Computed properties of Ga3Al5N3As5 (Cm)

The starting structure is that of AlAs (F-43m), with 3/8 of the Al replaced by Ga and 3/8 of the As replaced by N in one ordered arrangement.

We optimised the atoms and lattice with plane-wave PBEsol in VASP, keeping the symmetry. For comparison we relaxed it with the machine-learned potential PET-OMat-S.

Computing times, on virtual CPUs of a shared server
Method | k-points | One run
PBEsol (VASP) | 6×4×6 | 3.5 min on 4 CPUs
PET-OMat-S | n/a | under 1 s on 1 CPU
One run is the wall time to compute the 16-atom cell from scratch, at fixed geometry with those k-points, plus any analysis of its bands, orbitals and charges, which differs between methods.

Formation energy (eV/atom): PBEsol gives −0.371, PET-OMat-S gives −0.371
Volume per atom (Å³): PBEsol gives 18.46, PET-OMat-S gives 19.00
Bulk modulus (GPa): PET-OMat-S gives 76

It has no band gap in PBEsol.

At 0 K, PET-OMat-S finds no imaginary vibration in a supercell of 64 atoms.

The crystal is monoclinic (Cm). Its primitive cell in extended XYZ format, in Å:
16
Lattice="-3.8114 0 0 0 -6.6347 0.0016 1.9057 0.4157 11.68" pbc="T T T"
N -1.906 -0.44 9.205
N 0 -0.249 6.855
N 0 -2.376 9.537
Al -1.906 0.065 11.017
Al -1.906 -5.783 2.614
Al 0 -2.529 3.172
Al 0 -5.064 6.256
Al 0 -0.588 8.736
Ga 0 -2.907 11.402
Ga -1.906 -1.069 6.212
Ga -1.906 -2.591 9.009
As 0 -2.323 0.761
As -1.906 -5.708 0.126
As -1.906 -1.249 3.808
As -1.906 -3.603 6.819
As 0 -4.835 3.762